MgY3N (Pm-3m)

The starting structure is a calculated one, made by putting other elements into a structure from the Materials Project or the Crystallography Open Database and relaxing it with the learned potential PET-OMat.

Our DFT code relaxed the cell in PBEsol, with our DFT code's soft PAW datasets, plane waves to 420 eV, Gaussian smearing of 0.1 eV. A copy was also relaxed with the hybrid HSE06 (our DFT code).

Computing times, on virtual CPUs of a shared AMD EPYC server
Method | k-points | One run
PBEsol (our DFT code) | 8×8×8 | 14 s on 1 CPU
r2SCAN (our DFT code) | 8×8×8 | 11 s on 1 CPU
TM (VASP) | 8×8×8 | not given
HSE06 (our DFT code) | 7×7×7 | 33 s on 4 CPUs
HSEsol (our DFT code) | 7×7×7 | 27 s on 4 CPUs
One run is the wall time to compute the 5-atom cell from scratch, at fixed geometry with those k-points, plus any analysis of its bands, orbitals and charges, which differs between methods.

The plasma energy is the unscreened one, from the bands' slopes on the Fermi surface, which was sampled on a fine grid of its own, and not on the k-mesh. It is not the plasmon's energy, which is shifted by transitions between bands. Among metals that have been measured, Drude fits to optical data mostly come within 10% of such values for simple and noble metals. They are up to about 40% lower for transition metals and their compounds, and lower still for strongly correlated ones. The product ρλ of resistivity and mean free path follows from the Fermi surface alone, which was sampled on a fine grid of its own, and not on the k-mesh. It assumes one mean free path λ for all electrons, and gives neither ρ nor λ by itself. The smaller it is, the less resistivity a thin film's or wire's surfaces add. As a guide to real films it is rough: among metals that have been measured, fits to resistivity against thickness match it for some, and are larger for most, at times tenfold. HSE06 tends to make a metal's bands too wide and its moments too large, so a GGA is often nearer to measurement.

data_MgY3N
_symmetry_space_group_name_H-M 'Pm-3m'
_symmetry_Int_Tables_number 221
_cell_length_a 4.823
_cell_length_b 4.823
_cell_length_c 4.823
_cell_angle_alpha 90
_cell_angle_beta 90
_cell_angle_gamma 90
loop_
_atom_site_label
_atom_site_fract_x
_atom_site_fract_y
_atom_site_fract_z
N1 0.5 0.5 0.5
Mg1 0 0 0
Y1 0 0.5 0.5

Property | Method and value
Formation energy (eV/atom) | PBEsol gives −0.786, HSE06 gives −0.798
Volume per atom (Å³) | PBEsol gives 22.44, HSE06 gives 23.25
Drude plasma energy (mean over directions), in eV | PBEsol gives 2.63
Resistivity times mean free path, ρλ (mean over directions), in 10⁻¹⁶ Ω m² | PBEsol gives 20.4

It has no band gap in PBEsol, and the states at the Fermi level are mainly Y d. It has none in HSE06 or HSEsol either. r2SCAN in our DFT code disagrees on the resistivity times mean free path, ρλ (mean over directions), giving 38.3 × 10⁻¹⁶ Ω m².

At 0 K, PBEsol finds an imaginary vibration in a supercell of 1080 atoms, which may only come from too few k-points, though PBEsol in the program VASP finds no imaginary vibration at the zone centre.